Relaxed structures: BeTe

In BeTe, every Te atom was replaced by S or Se. Each began in the structure of BeTe, and the atoms and the lattice relaxed within its symmetry.

BeTe (F-43m), relaxed in r2SCAN (GPAW):
{"group": "F-43m", "cell": {"a": 5.654}, "sites": [["Be", "4a", 0, 0, 0], ["Te", "4d", 0.25, 0.25, 0.75]]}

BeS (F-43m), relaxed in r2SCAN (GPAW):
{"group": "F-43m", "cell": {"a": 4.879}, "sites": [["Be", "4a", 0, 0, 0], ["S", "4d", 0.25, 0.25, 0.75]]}
